Relaxed structures: Hf3N4

In Hf3N4, one Hf atom in 12 was replaced by Ti, Sb or Bi. All runs used one cell of 28 atoms, in which the atoms and the lattice relaxed.

Hf3N4 (I-43d), relaxed in PBE0 (VASP):
{"group": "I-43d", "cell": {"a": 6.657}, "sites": [["Hf", "12a", 0, 0.25, 0.375], ["N", "16c", 0.0665, 0.0665, 0.0665]]}

Ti substituting for Hf in Hf3N4 (I-43d), 1 in 12, relaxed in r2SCAN (our DFT code):
{"group": "P-4", "cell": {"a": 6.684, "c": 6.691}, "sites": [["Hf", "1c", 0.5, 0.5, 0], ["Hf", "2g", 0, 0.5, 0.2444], ["Hf", "4h", 0.1229, 0.2479, 0.8699], ["Hf", "4h", 0.2504, 0.6359, 0.623], ["N", "4h", 0.0598, 0.3046, 0.5555], ["N", "4h", 0.0666, 0.1847, 0.1881], ["N", "4h", 0.1849, 0.5636, 0.9366], ["N", "4h", 0.3123, 0.5668, 0.3108], ["Ti", "1b", 0, 0, 0.5]]}

Ti substituting for Hf in Hf3N4 (I-43d), 1 in 12, relaxed in PBEsol (our DFT code):
{"group": "P-4", "cell": {"a": 6.622, "c": 6.631}, "sites": [["Hf", "1c", 0.5, 0.5, 0], ["Hf", "2g", 0, 0.5, 0.2464], ["Hf", "4h", 0.1229, 0.248, 0.8706], ["Hf", "4h", 0.2497, 0.6324, 0.6233], ["N", "4h", 0.0652, 0.3117, 0.5512], ["N", "4h", 0.0709, 0.179, 0.1952], ["N", "4h", 0.1797, 0.5695, 0.9429], ["N", "4h", 0.3185, 0.5716, 0.3058], ["Ti", "1b", 0, 0, 0.5]]}

Ti substituting for Hf in Hf3N4 (I-43d), 1 in 12, relaxed in PBE0 (VASP):
{"group": "P-4", "cell": {"a": 6.632, "c": 6.64}, "sites": [["Hf", "1c", 0.5, 0.5, 0], ["Hf", "2g", 0, 0.5, 0.2452], ["Hf", "4h", 0.1229, 0.2479, 0.8704], ["Hf", "4h", 0.2502, 0.6343, 0.6233], ["N", "4h", 0.0614, 0.3067, 0.5542], ["N", "4h", 0.0679, 0.1829, 0.1905], ["N", "4h", 0.1832, 0.5656, 0.9388], ["N", "4h", 0.3143, 0.5682, 0.3092], ["Ti", "1b", 0, 0, 0.5]]}

Sb substituting for Hf in Hf3N4 (I-43d), 1 in 12, relaxed in r2SCAN (our DFT code):
{"group": "P-4", "cell": {"a": 6.745, "c": 6.75}, "sites": [["Hf", "1c", 0.5, 0.5, 0], ["Hf", "2g", 0, 0.5, 0.2507], ["Hf", "4h", 0.1254, 0.251, 0.8732], ["Hf", "4h", 0.2544, 0.6269, 0.6271], ["N", "4h", 0.0587, 0.3209, 0.5574], ["N", "4h", 0.065, 0.192, 0.1806], ["N", "4h", 0.1882, 0.5616, 0.9363], ["N", "4h", 0.3143, 0.5672, 0.3113], ["Sb", "1b", 0, 0, 0.5]]}

Sb substituting for Hf in Hf3N4 (I-43d), 1 in 12, relaxed in PBEsol (our DFT code):
{"group": "P-4", "cell": {"a": 6.686, "c": 6.696}, "sites": [["Hf", "1c", 0.5, 0.5, 0], ["Hf", "2g", 0, 0.5, 0.2489], ["Hf", "4h", 0.1249, 0.2511, 0.8732], ["Hf", "4h", 0.2542, 0.6269, 0.627], ["N", "4h", 0.0635, 0.3266, 0.5527], ["N", "4h", 0.0704, 0.187, 0.185], ["N", "4h", 0.1829, 0.5666, 0.9417], ["N", "4h", 0.3192, 0.5719, 0.3062], ["Sb", "1b", 0, 0, 0.5]]}

Bi substituting for Hf in Hf3N4 (I-43d), 1 in 12, relaxed in r2SCAN (our DFT code):
{"group": "P-4", "cell": {"a": 6.776, "c": 6.774}, "sites": [["Bi", "1b", 0, 0, 0.5], ["Hf", "1c", 0.5, 0.5, 0], ["Hf", "2g", 0, 0.5, 0.2534], ["Hf", "4h", 0.1272, 0.2522, 0.8753], ["Hf", "4h", 0.255, 0.6213, 0.6291], ["N", "4h", 0.0596, 0.3312, 0.5617], ["N", "4h", 0.0637, 0.1948, 0.179], ["N", "4h", 0.1897, 0.561, 0.9372], ["N", "4h", 0.3151, 0.5668, 0.3116]]}

Bi substituting for Hf in Hf3N4 (I-43d), 1 in 12, relaxed in PBEsol (our DFT code):
{"group": "P-4", "cell": {"a": 6.715, "c": 6.719}, "sites": [["Bi", "1b", 0, 0, 0.5], ["Hf", "1c", 0.5, 0.5, 0], ["Hf", "2g", 0, 0.5, 0.2502], ["Hf", "4h", 0.1259, 0.2523, 0.8745], ["Hf", "4h", 0.2552, 0.6235, 0.6285], ["N", "4h", 0.0649, 0.3364, 0.5559], ["N", "4h", 0.0698, 0.1897, 0.1826], ["N", "4h", 0.184, 0.5659, 0.942], ["N", "4h", 0.3197, 0.5716, 0.3061]]}
